Ga6InSb7 (R3m)

Ga6InSb7 was built from Ga6AlSb7 (R3m; itself made from GaSb by substitution) by replacing Al by In.

How was it computed?
The geometry is from PBE (VASP, 520 eV cutoff) under symmetry constraints. Values from the machine-learned potential PET-MAD-S 1.6 follow a separate relaxation.

Computing times, on virtual CPUs of a shared server
Method | k-points | One run
PBE (VASP) | 8×8×8 | 5.6 min on 16 CPUs
r2SCAN (VASP) | 8×8×8 | 30 min on 16 CPUs
PET-MAD-S 1.6 | n/a | under 1 s on 1 CPU
One run is the wall time to compute the 14-atom cell from scratch, at fixed geometry with those k-points, plus any analysis of its bands, orbitals and charges, which differs between methods.

What does the calculation predict?
Property | PBE | PET-MAD-S 1.6
Formation energy (eV/atom) | −0.147 | −0.227
Volume per atom (Å³) | 30.95 | 29.78
Bulk modulus (GPa) | n/a | 47

It has no band gap in PBE. Local-orbital PBE+D3 in the program CP2K has no result, as it failed a test of convergence.

What is known of its stability?
At 0 K, PET-MAD-S 1.6 finds no imaginary vibration in a supercell of 56 atoms.

Where are the atoms?
The crystal is trigonal, R3m (No. 160, hexagonal axes), with a = 4.439 Å, c = 76.184 Å. Its sites are In 3a (0, 0, 0.4282); Ga 3a (0, 0, 0.9989), 3a (0, 0, 0.7125), 3a (0, 0, 0.1447), 3a (0, 0, 0.8583), 3a (0, 0, 0.5718), 3a (0, 0, 0.2854); Sb 3a (0, 0, 0.6771), 3a (0, 0, 0.3907), 3a (0, 0, 0.1095), 3a (0, 0, 0.8229), 3a (0, 0, 0.5365), 3a (0, 0, 1/4), 3a (0, 0, 0.9636). In has 4 Sb at 2.79 to 2.86 Å; Ga has 4 Sb at 2.69 to 2.71 Å.